Relaxed structures: MoWO5

In MoWO5, a fraction x of the Mo atoms was replaced by V. Every composition used one cell of 14 atoms with 2 of these sites, and the atoms and the lattice relaxed.

MoWO5 (Pm), relaxed in PBEsol (Quantum ESPRESSO):
{"group": "Pm", "cell": {"a": 3.734, "b": 3.785, "c": 6.739, "beta": 106.02}, "sites": [["Mo", "1a", 0.6441, 0, 0.7874], ["O", "1a", 0.1927, 0, 0.8847], ["O", "1a", 0.497, 0, 0.4961], ["O", "1a", 0.8116, 0, 0.1232], ["O", "1b", 0.3539, 0.5, 0.2079], ["O", "1b", 0.6452, 0.5, 0.7891], ["W", "1a", 0.3556, 0, 0.2117]]}

VWO5 (Pm), spin-polarized, relaxed in PBEsol (Quantum ESPRESSO):
{"group": "Pm", "cell": {"a": 3.751, "b": 3.722, "c": 6.506, "beta": 106.75}, "sites": [["O", "1a", 0.0014, 0, 0.503], ["O", "1a", 0.3124, 0, 0.1249], ["O", "1a", 0.6814, 0, 0.8627], ["O", "1b", 0.1503, 0.5, 0.8003], ["O", "1b", 0.8522, 0.5, 0.2046], ["V", "1a", 0.8541, 0, 0.2084], ["W", "1a", 0.1481, 0, 0.796]]}
